Relaxed structures: Co2HfSi2

Biaxial strain was applied to Co2HfSi2 in the (001) plane. Positive strain is tensile. Indices refer to the conventional cell of the ordered crystal (I4/mmm). The atoms and the rest of the lattice relaxed, so that the only stress is the imposed one.

Co2HfSi2 (I4/mmm), -1.6% biaxial strain in the (001) plane, relaxed in PBEsol (GPAW):
{"group": "I4/mmm", "cell": {"a": 3.639, "c": 9.67}, "sites": [["Co", "4d", 0, 0.5, 0.25], ["Hf", "2a", 0, 0, 0], ["Si", "4e", 0, 0, 0.38]]}

Co2HfSi2 (I4/mmm), -0.8% biaxial strain in the (001) plane, relaxed in PBEsol (GPAW):
{"group": "I4/mmm", "cell": {"a": 3.669, "c": 9.612}, "sites": [["Co", "4d", 0, 0.5, 0.25], ["Hf", "2a", 0, 0, 0], ["Si", "4e", 0, 0, 0.3794]]}

Co2HfSi2 (I4/mmm), +0.8% biaxial strain in the (001) plane, relaxed in PBEsol (GPAW):
{"group": "I4/mmm", "cell": {"a": 3.728, "c": 9.492}, "sites": [["Co", "4d", 0, 0.5, 0.25], ["Hf", "2a", 0, 0, 0], ["Si", "4e", 0, 0, 0.3782]]}

Co2HfSi2 (I4/mmm), +1.6% biaxial strain in the (001) plane, relaxed in PBEsol (GPAW):
{"group": "I4/mmm", "cell": {"a": 3.758, "c": 9.427}, "sites": [["Co", "4d", 0, 0.5, 0.25], ["Hf", "2a", 0, 0, 0], ["Si", "4e", 0, 0, 0.3775]]}

Co2HfSi2 (I4/mmm), +1.6% biaxial strain in the (001) plane, other dimensions held, relaxed in PBEsol (GPAW):
{"group": "I4/mmm", "cell": {"a": 3.758, "c": 9.553}, "sites": [["Co", "4d", 0, 0.5, 0.25], ["Hf", "2a", 0, 0, 0], ["Si", "4e", 0, 0, 0.3778]]}
